Relaxed structures: HfSn4S10

Sheets with different numbers of layers were taken from layered HfSn4S10, stacked as in the bulk. Each sheet stands free in vacuum, and its atoms and in-plane lattice relaxed.

A sheet of HfSn4S10 (C2/m), 1 layer, relaxed in PBE+D3(BJ) (GPAW) (doubtful: the k-mesh, or the interpolation on it, may be too coarse):
15
Lattice="15.8692 -0.0397 0 -0.4233 3.6807 0 0 0 15.9856" pbc="T T F"
S 1.098 0.126 6.488
S 13.597 1.564 6.483
S 10.245 3.043 6.526
S 7.331 0.843 6.569
S 3.979 2.322 6.551
Sn -0.168 1.845 7.938
Hf 3.169 0.364 7.993
Sn 9.433 1.085 8.025
Sn 6.083 2.564 8.048
Sn 12.35 3.285 7.96
S 1.935 2.087 9.434
S 14.453 3.527 9.416
S 5.24 0.603 9.498
S 11.539 1.327 9.459
S 8.186 2.806 9.503

A sheet of HfSn4S10 (C2/m), 2 layers, relaxed in PBE+D3(BJ) (GPAW) (doubtful: the k-mesh, or the interpolation on it, may be too coarse):
30
Lattice="15.8769 -0.0397 0 -0.4235 3.6825 0 0 0 21.7833" pbc="T T F"
S 1.06 0.122 6.497
S 13.588 1.563 6.534
S 3.981 2.323 6.515
S 7.343 0.844 6.578
S 10.247 3.044 6.567
Hf 3.162 0.364 7.94
Sn -0.177 1.845 7.974
Sn 6.076 2.564 8.041
Sn 12.346 3.285 8.014
Sn 9.431 1.085 8.06
S 1.955 2.09 9.408
S 5.216 0.6 9.468
S 11.531 1.326 9.505
S 8.167 2.805 9.521
S 14.462 3.529 9.458
S 1.151 0.132 12.279
S 7.465 0.859 12.316
S 13.673 1.572 12.326
S 4.091 2.336 12.262
S 10.303 3.05 12.375
Sn 3.25 0.374 13.724
Sn 6.182 2.577 13.742
Hf 9.52 1.095 13.843
Sn -0.088 1.856 13.769
Sn 12.435 3.296 13.81
S 5.339 0.614 15.205
S 2.011 2.097 15.216
S 14.547 3.539 15.249
S 11.622 1.337 15.287
S 8.277 2.817 15.269
